Relaxed structures: MgPtSb

Biaxial strain was applied to MgPtSb in the (110) plane. Positive strain is tensile. Indices refer to the conventional cell of the ordered crystal (F-43m). The atoms and the rest of the lattice relaxed, so that the only stress is the imposed one.

MgPtSb (F-43m), relaxed in vdW-DF-cx (VASP):
{"group": "F-43m", "cell": {"a": 6.296}, "sites": [["Mg", "4a", 0, 0, 0], ["Pt", "4d", 0.25, 0.25, 0.75], ["Sb", "4b", 0, 0, 0.5]]}

MgPtSb (F-43m), relaxed in HSE12s (our DFT code):
{"group": "F-43m", "cell": {"a": 6.27}, "sites": [["Mg", "4a", 0, 0, 0], ["Pt", "4d", 0.25, 0.25, 0.75], ["Sb", "4b", 0, 0, 0.5]]}

MgPtSb (F-43m), relaxed in WC (SIESTA):
{"group": "F-43m", "cell": {"a": 6.317}, "sites": [["Mg", "4a", 0, 0, 0], ["Pt", "4d", 0.25, 0.25, 0.75], ["Sb", "4b", 0, 0, 0.5]]}

MgPtSb (F-43m), -1% biaxial strain in the (110) plane, relaxed in r2SCAN (our DFT code):
{"group": "Imm2", "cell": {"a": 4.405, "b": 4.492, "c": 6.23}, "sites": [["Mg", "2a", 0, 0, 0.0023], ["Pt", "2b", 0, 0.5, 0.2502], ["Sb", "2a", 0, 0, 0.4975]]}

MgPtSb (F-43m), -1% biaxial strain in the (110) plane, relaxed in r2SCAN-L (VASP):
{"group": "Imm2", "cell": {"a": 4.42, "b": 4.509, "c": 6.25}, "sites": [["Mg", "2a", 0, 0, 0.9974], ["Pt", "2b", 0, 0.5, 0.7497], ["Sb", "2a", 0, 0, 0.5029]]}

MgPtSb (F-43m), -1% biaxial strain in the (110) plane, relaxed in HSE06 (our DFT code):
{"group": "Imm2", "cell": {"a": 4.395, "b": 4.479, "c": 6.216}, "sites": [["Mg", "2a", 0, 0, 0.0023], ["Pt", "2b", 0, 0.5, 0.2502], ["Sb", "2a", 0, 0, 0.4975]]}

MgPtSb (F-43m), -0.5% biaxial strain in the (110) plane, relaxed in r2SCAN (our DFT code):
{"group": "Imm2", "cell": {"a": 4.428, "b": 4.471, "c": 6.262}, "sites": [["Mg", "2a", 0, 0, 0.0012], ["Pt", "2b", 0, 0.5, 0.2501], ["Sb", "2a", 0, 0, 0.4987]]}

MgPtSb (F-43m), -0.5% biaxial strain in the (110) plane, relaxed in PBEsol (our DFT code):
{"group": "Imm2", "cell": {"a": 4.416, "b": 4.461, "c": 6.245}, "sites": [["Mg", "2a", 0, 0, 0.9987], ["Pt", "2b", 0, 0.5, 0.7499], ["Sb", "2a", 0, 0, 0.5013]]}

MgPtSb (F-43m), -0.5% biaxial strain in the (110) plane, relaxed in r2SCAN-L (VASP):
{"group": "Imm2", "cell": {"a": 4.442, "b": 4.487, "c": 6.282}, "sites": [["Mg", "2a", 0, 0, 0.9987], ["Pt", "2b", 0, 0.5, 0.7499], ["Sb", "2a", 0, 0, 0.5015]]}

MgPtSb (F-43m), -0.5% biaxial strain in the (110) plane, relaxed in LAK (VASP):
{"group": "Imm2", "cell": {"a": 4.463, "b": 4.505, "c": 6.312}, "sites": [["Mg", "2a", 0, 0, 0.9989], ["Pt", "2b", 0, 0.5, 0.7499], ["Sb", "2a", 0, 0, 0.5012]]}

MgPtSb (F-43m), -0.5% biaxial strain in the (110) plane, relaxed in HSE06 (our DFT code):
{"group": "Imm2", "cell": {"a": 4.417, "b": 4.46, "c": 6.247}, "sites": [["Mg", "2a", 0, 0, 0.9988], ["Pt", "2b", 0, 0.5, 0.7499], ["Sb", "2a", 0, 0, 0.5013]]}

MgPtSb (F-43m), +0.5% biaxial strain in the (110) plane, relaxed in r2SCAN (our DFT code):
{"group": "Imm2", "cell": {"a": 4.428, "b": 4.472, "c": 6.325}, "sites": [["Mg", "2a", 0, 0, 0.9987], ["Pt", "2b", 0, 0.5, 0.7499], ["Sb", "2a", 0, 0, 0.5014]]}

MgPtSb (F-43m), +0.5% biaxial strain in the (110) plane, relaxed in PBEsol (our DFT code):
{"group": "Imm2", "cell": {"a": 4.415, "b": 4.46, "c": 6.308}, "sites": [["Mg", "2a", 0, 0, 0.0014], ["Pt", "2b", 0, 0.5, 0.2501], ["Sb", "2a", 0, 0, 0.4986]]}

MgPtSb (F-43m), +0.5% biaxial strain in the (110) plane, relaxed in r2SCAN-L (VASP):
{"group": "Imm2", "cell": {"a": 4.441, "b": 4.487, "c": 6.345}, "sites": [["Mg", "2a", 0, 0, 0.9986], ["Pt", "2b", 0, 0.5, 0.7499], ["Sb", "2a", 0, 0, 0.5016]]}

MgPtSb (F-43m), +0.5% biaxial strain in the (110) plane, relaxed in LAK (VASP):
{"group": "Imm2", "cell": {"a": 4.465, "b": 4.508, "c": 6.375}, "sites": [["Mg", "2a", 0, 0, 0.9988], ["Pt", "2b", 0, 0.5, 0.7499], ["Sb", "2a", 0, 0, 0.5013]]}

MgPtSb (F-43m), +0.5% biaxial strain in the (110) plane, relaxed in HSE06 (our DFT code):
{"group": "Imm2", "cell": {"a": 4.417, "b": 4.462, "c": 6.31}, "sites": [["Mg", "2a", 0, 0, 0.9986], ["Pt", "2b", 0, 0.5, 0.7499], ["Sb", "2a", 0, 0, 0.5015]]}

MgPtSb (F-43m), +1% biaxial strain in the (110) plane, relaxed in r2SCAN (our DFT code):
{"group": "Imm2", "cell": {"a": 4.404, "b": 4.494, "c": 6.356}, "sites": [["Mg", "2a", 0, 0, 0.0027], ["Pt", "2b", 0, 0.5, 0.2502], ["Sb", "2a", 0, 0, 0.4971]]}

MgPtSb (F-43m), +1% biaxial strain in the (110) plane, relaxed in PBEsol (our DFT code):
{"group": "Imm2", "cell": {"a": 4.391, "b": 4.483, "c": 6.339}, "sites": [["Mg", "2a", 0, 0, 0.9972], ["Pt", "2b", 0, 0.5, 0.7499], ["Sb", "2a", 0, 0, 0.5029]]}

MgPtSb (F-43m), +1% biaxial strain in the (110) plane, relaxed in vdW-DF-cx (VASP):
{"group": "Imm2", "cell": {"a": 4.403, "b": 4.497, "c": 6.359}, "sites": [["Mg", "2a", 0, 0, 0.9972], ["Pt", "2b", 0, 0.5, 0.7498], ["Sb", "2a", 0, 0, 0.503]]}

MgPtSb (F-43m), +1% biaxial strain in the (110) plane, relaxed in r2SCAN-L (VASP):
{"group": "Imm2", "cell": {"a": 4.416, "b": 4.509, "c": 6.376}, "sites": [["Mg", "2a", 0, 0, 0.997], ["Pt", "2b", 0, 0.5, 0.7497], ["Sb", "2a", 0, 0, 0.5033]]}

MgPtSb (F-43m), +1% biaxial strain in the (110) plane, relaxed in LAK (VASP):
{"group": "Imm2", "cell": {"a": 4.443, "b": 4.531, "c": 6.407}, "sites": [["Mg", "2a", 0, 0, 0.9976], ["Pt", "2b", 0, 0.5, 0.7498], ["Sb", "2a", 0, 0, 0.5026]]}

MgPtSb (F-43m), +1% biaxial strain in the (110) plane, relaxed in HSE06 (our DFT code):
{"group": "Imm2", "cell": {"a": 4.396, "b": 4.484, "c": 6.341}, "sites": [["Mg", "2a", 0, 0, 0.9974], ["Pt", "2b", 0, 0.5, 0.7499], ["Sb", "2a", 0, 0, 0.5028]]}

MgPtSb (F-43m), +1% biaxial strain in the (110) plane, relaxed in HSE12s (our DFT code):
{"group": "Imm2", "cell": {"a": 4.39, "b": 4.478, "c": 6.332}, "sites": [["Mg", "2a", 0, 0, 0.9974], ["Pt", "2b", 0, 0.5, 0.7499], ["Sb", "2a", 0, 0, 0.5028]]}

MgPtSb (F-43m), +1% biaxial strain in the (110) plane, relaxed in WC (SIESTA):
{"group": "Imm2", "cell": {"a": 4.423, "b": 4.511, "c": 6.38}, "sites": [["Mg", "2a", 0, 0, 0.0024], ["Pt", "2b", 0, 0.5, 0.2504], ["Sb", "2a", 0, 0, 0.4972]]}

MgPtSb (F-43m), +1% biaxial strain in the (110) plane, other dimensions held, relaxed in r2SCAN (our DFT code):
{"group": "Imm2", "cell": {"a": 4.45, "b": 4.494, "c": 6.356}, "sites": [["Mg", "2a", 0, 0, 0.0013], ["Pt", "2b", 0, 0.5, 0.2501], ["Sb", "2a", 0, 0, 0.4987]]}

MgPtSb (F-43m), +1% biaxial strain in the (110) plane, other dimensions held, relaxed in PBEsol (our DFT code):
{"group": "Imm2", "cell": {"a": 4.438, "b": 4.483, "c": 6.339}, "sites": [["Mg", "2a", 0, 0, 0.9987], ["Pt", "2b", 0, 0.5, 0.75], ["Sb", "2a", 0, 0, 0.5013]]}

MgPtSb (F-43m), +1% biaxial strain in the (110) plane, other dimensions held, relaxed in r2SCAN-L (VASP):
{"group": "Imm2", "cell": {"a": 4.464, "b": 4.509, "c": 6.376}, "sites": [["Mg", "2a", 0, 0, 0.9986], ["Pt", "2b", 0, 0.5, 0.7499], ["Sb", "2a", 0, 0, 0.5015]]}

MgPtSb (F-43m), +1% biaxial strain in the (110) plane, other dimensions held, relaxed in LAK (VASP):
{"group": "Imm2", "cell": {"a": 4.486, "b": 4.531, "c": 6.407}, "sites": [["Mg", "2a", 0, 0, 0.9988], ["Pt", "2b", 0, 0.5, 0.7499], ["Sb", "2a", 0, 0, 0.5013]]}

MgPtSb (F-43m), +1% biaxial strain in the (110) plane, other dimensions held, relaxed in HSE06 (our DFT code):
{"group": "Imm2", "cell": {"a": 4.44, "b": 4.484, "c": 6.341}, "sites": [["Mg", "2a", 0, 0, 0.9987], ["Pt", "2b", 0, 0.5, 0.7499], ["Sb", "2a", 0, 0, 0.5014]]}
